Relaxed structures: Cr

In pure Cr, one Cr atom in 32 (12-fold site) was replaced by Co or Cu. All runs used one cell of 32 atoms, in which the atoms and the lattice relaxed.

Co substituting for Cr (12-fold site) in Cr (Pm-3n), 1 in 32, relaxed in r2SCAN:
{"group": "Im-3", "cell": {"a": 9.002}, "sites": [["Co", "2a", 0, 0, 0], ["Cr", "6b", 0, 0, 0.5], ["Cr", "8c", 0.25, 0.25, 0.25], ["Cr", "24g", 0, 0.2493, 0.125], ["Cr", "24g", 0, 0.2505, 0.3754]]}

Co substituting for Cr (12-fold site) in Cr (Pm-3n), 1 in 32, relaxed in PBEsol:
{"group": "Im-3", "cell": {"a": 8.961}, "sites": [["Co", "2a", 0, 0, 0], ["Cr", "6b", 0, 0, 0.5], ["Cr", "8c", 0.25, 0.25, 0.25], ["Cr", "24g", 0, 0.2491, 0.1249], ["Cr", "24g", 0, 0.2506, 0.3755]]}

Co substituting for Cr (12-fold site) in Cr (Pm-3n), 1 in 32, relaxed in r2SCAN+rVV10:
{"group": "Im-3", "cell": {"a": 8.981}, "sites": [["Co", "2a", 0, 0, 0], ["Cr", "6b", 0, 0, 0.5], ["Cr", "8c", 0.25, 0.25, 0.25], ["Cr", "24g", 0, 0.2492, 0.125], ["Cr", "24g", 0, 0.2505, 0.3754]]}

Co substituting for Cr (12-fold site) in Cr (Pm-3n), 1 in 32, relaxed in HSE06:
{"group": "Im-3", "cell": {"a": 8.939}, "sites": [["Co", "2a", 0, 0, 0], ["Cr", "6b", 0, 0, 0.5], ["Cr", "8c", 0.25, 0.25, 0.25], ["Cr", "24g", 0, 0.2499, 0.1257], ["Cr", "24g", 0, 0.2506, 0.3746]]}

Cu substituting for Cr (12-fold site) in Cr (Pm-3n), 1 in 32, relaxed in r2SCAN:
{"group": "Im-3", "cell": {"a": 9.014}, "sites": [["Cr", "6b", 0, 0, 0.5], ["Cr", "8c", 0.25, 0.25, 0.25], ["Cr", "24g", 0, 0.2509, 0.3759], ["Cr", "24g", 0, 0.2512, 0.1254], ["Cu", "2a", 0, 0, 0]]}

Cu substituting for Cr (12-fold site) in Cr (Pm-3n), 1 in 32, relaxed in PBEsol:
{"group": "Im-3", "cell": {"a": 8.973}, "sites": [["Cr", "6b", 0, 0, 0.5], ["Cr", "8c", 0.25, 0.25, 0.25], ["Cr", "24g", 0, 0.2511, 0.1254], ["Cr", "24g", 0, 0.2512, 0.3756], ["Cu", "2a", 0, 0, 0]]}

Cu substituting for Cr (12-fold site) in Cr (Pm-3n), 1 in 32, relaxed in r2SCAN+rVV10:
{"group": "Im-3", "cell": {"a": 8.993}, "sites": [["Cr", "6b", 0, 0, 0.5], ["Cr", "8c", 0.25, 0.25, 0.25], ["Cr", "24g", 0, 0.251, 0.3759], ["Cr", "24g", 0, 0.2511, 0.1254], ["Cu", "2a", 0, 0, 0]]}

Cu substituting for Cr (12-fold site) in Cr (Pm-3n), 1 in 32, relaxed in HSE06:
{"group": "Im-3", "cell": {"a": 8.956}, "sites": [["Cr", "6b", 0, 0, 0.5], ["Cr", "8c", 0.25, 0.25, 0.25], ["Cr", "24g", 0, 0.251, 0.3763], ["Cr", "24g", 0, 0.2522, 0.1259], ["Cu", "2a", 0, 0, 0]]}
